Tetragonal RbSiTe2 from first principles

This crystal was modelled from KSnTe2 (I4/mcm) by replacing K by Rb, then replacing Sn by Si.

How was it computed?
r2SCAN: meta-GGA DFT (VASP), gave the structure
PBEsol: plane-wave DFT (GPAW), relaxed for itself
PET-OMat-S: machine-learned potential, relaxed for itself

Computing times, on virtual CPUs of a shared AMD EPYC server
Method | k-points | One run
r2SCAN (VASP) | 6×6×6 | not given
PBEsol (GPAW) | 6×6×6 | 2 min on 2 CPUs
MS1 (VASP) | 6×6×6 | not given
LAK (VASP) | 6×6×6 | not given
HSE06 (VASP) | 6×6×6 | not given
PET-OMat-S | n/a | under 1 s on 1 CPU
One run is the wall time to compute the 8-atom cell from scratch, at fixed geometry with those k-points, plus any analysis of its bands, orbitals and charges, which differs between methods. HSE06 (VASP) takes its exact exchange from every second k-point along each axis.

A machine-learned potential finds that this structure, once disturbed, distorts and gains at least 19 meV per atom. The density of states is a broadened average over interpolated bands, and can be 20% or more from the value at the Fermi level itself.

Where are the atoms?
The crystal is tetragonal, I4/mcm (No. 140), with a = 8.863 Å, c = 6.957 Å. Its sites are Rb 4a (0, 0, 1/4); Si 4b (0, 1/2, 1/4); Te 8h (0.163, 0.337, 0).

What does the calculation predict?
Property | r2SCAN | PBEsol | PET-OMat-S
Formation energy (eV/atom) | −0.466 | −0.372 | −0.393
Volume per atom (Å³) | 34.16 | 32.22 | 35.40
Density of states at E_F (states/eV per atom) | 0.29 | 0.28 | n/a

It has no band gap in r2SCAN, and the states at the Fermi level are mainly Te p and Si s. It has none in HSE06 either.

What is known of its stability?
At 0 K, PET-OMat-S finds it unstable, with imaginary vibration at the zone centre (down to 65i cm⁻¹).